Trigonal Pd2In2Sn from first principles

This crystal was derived from Rh2In2Sn (P-3m1) by replacing Rh by Pd.

Method
Structure relaxed by r2SCAN in our DFT code. Relaxed separately: PBEsol (our DFT code).

Computing times, on virtual CPUs of a shared AMD EPYC server
Method | k-points | One run
r2SCAN (our DFT code) | 10×10×7 | 42 s on 1 CPU
PBEsol (our DFT code) | 10×10×7 | 28 s on 1 CPU
rSCAN (GPAW) | 10×10×7 | not given
HSE06 (our DFT code) | 8×8×6 | 47 s on 4 CPUs
PBEsol+DMFT (w2dynamics) | 12×12×8 | not given
One run is the wall time to compute the 5-atom cell from scratch, at fixed geometry with those k-points, plus any analysis of its bands, orbitals and charges, which differs between methods. DMFT's k-points and times are for primitive cells, which can have fewer atoms, and one run covers its bands and all the iterations of its loop.

The plasma energy is the unscreened one, from the bands' slopes on the Fermi surface, which was sampled on a fine grid of its own, and not on the k-mesh. It is not the plasmon's energy, which is shifted by transitions between bands. Among metals that have been measured, Drude fits to optical data mostly come within 10% of such values for simple and noble metals. They are up to about 40% lower for transition metals and their compounds, and lower still for strongly correlated ones. The mean over directions is a root mean square, and can be far from the value in any one direction: here the values in the basal plane and along c differ by a factor of up to 1.6. The resistivity is only the part that phonons cause in a perfect, ordered crystal, by the Boltzmann equation with harmonic phonons and no thermal expansion. In tests, half of 74 compounds measured 1.1 to 2 times r2SCAN's value, or 1.2 to 2.1 times PBEsol's, in part from their defects. A quarter measured more, carbides often several times as much, and a few about a third less than was computed. The mean over directions is the inverse of the mean conductivity, and is near a polycrystal's value.

Structure
The crystal is trigonal (P-3m1). Its primitive cell in extended XYZ format, in Å:
5
Lattice="4.5796 0 0 -2.2898 3.9661 0 0 0 5.5822" pbc="T T T"
Pd 0 2.644 0.857
Pd 2.29 1.322 4.725
In 0 2.644 3.591
In 2.29 1.322 1.991
Sn 0 0 0

Properties
Formation energy (eV/atom): r2SCAN gives −0.472, PBEsol gives −0.468
Volume per atom (Å³): r2SCAN gives 20.28, PBEsol gives 19.92
Resistivity from phonons at 300 K (mean over directions), in μΩ cm: r2SCAN gives 12.5, PBEsol gives 12.0
Drude plasma energy (mean over directions), in eV: r2SCAN gives 5.32, PBEsol gives 5.25

It has no band gap in r2SCAN. It has none in HSE06 either. GAM in the program VASP disagrees on the volume per atom, giving 21.80 Å³. Dynamical mean-field theory (PBEsol+DMFT in w2dynamics; U = 5.1 eV and J = 0.7 eV on Pd d) describes the paramagnet at 600 K. Such results depend on U and J. The paramagnet is a Fermi liquid. It has a mass enhancement of 1.0 and no large unscreened d moment.

Stability
At 0 K, r2SCAN finds no imaginary vibration in a supercell of 160 atoms.